Relaxed structures: GeHf2O6

In GeHf2O6, a fraction x of the Ge atoms was replaced by Zr. Every composition used one cell of 18 atoms with 2 of these sites, and the atoms and the lattice relaxed.

GeHf2O6 (C222), relaxed in r2SCAN (VASP):
{"group": "C222", "cell": {"a": 5.998, "b": 10.032, "c": 6.482}, "sites": [["Ge", "2b", 0, 0.5, 0], ["Hf", "4k", 0.25, 0.25, 0.325], ["O", "4h", 0, 0.2057, 0.5], ["O", "8l", 0.1675, 0.4001, 0.155]]}

ZrGeHf4O12 (I222), relaxed in PBE (GPAW):
{"group": "I222", "cell": {"a": 6.109, "b": 10.475, "c": 13.325}, "sites": [["Ge", "2d", 0, 0.5, 0], ["Hf", "8k", 0.2152, 0.2542, 0.1647], ["O", "8k", 0.0551, 0.2107, 0.7639], ["O", "8k", 0.1657, 0.4023, 0.0774], ["O", "8k", 0.1842, 0.3906, 0.584], ["Zr", "2b", 0, 0.5, 0.5]]}

ZrHf2O6 (C222), relaxed in r2SCAN (VASP):
{"group": "C222", "cell": {"a": 6.138, "b": 10.698, "c": 6.763}, "sites": [["Hf", "4k", 0.25, 0.25, 0.3341], ["O", "4h", 0, 0.2152, 0.5], ["O", "8l", 0.1797, 0.3919, 0.1681], ["Zr", "2b", 0, 0.5, 0]]}

ZrHf2O6 (C222), relaxed in PBE (GPAW):
{"group": "C222", "cell": {"a": 6.209, "b": 10.759, "c": 6.822}, "sites": [["Hf", "4k", 0.25, 0.25, 0.3334], ["O", "4h", 0, 0.2141, 0.5], ["O", "8l", 0.1777, 0.3927, 0.1665], ["Zr", "2b", 0, 0.5, 0]]}
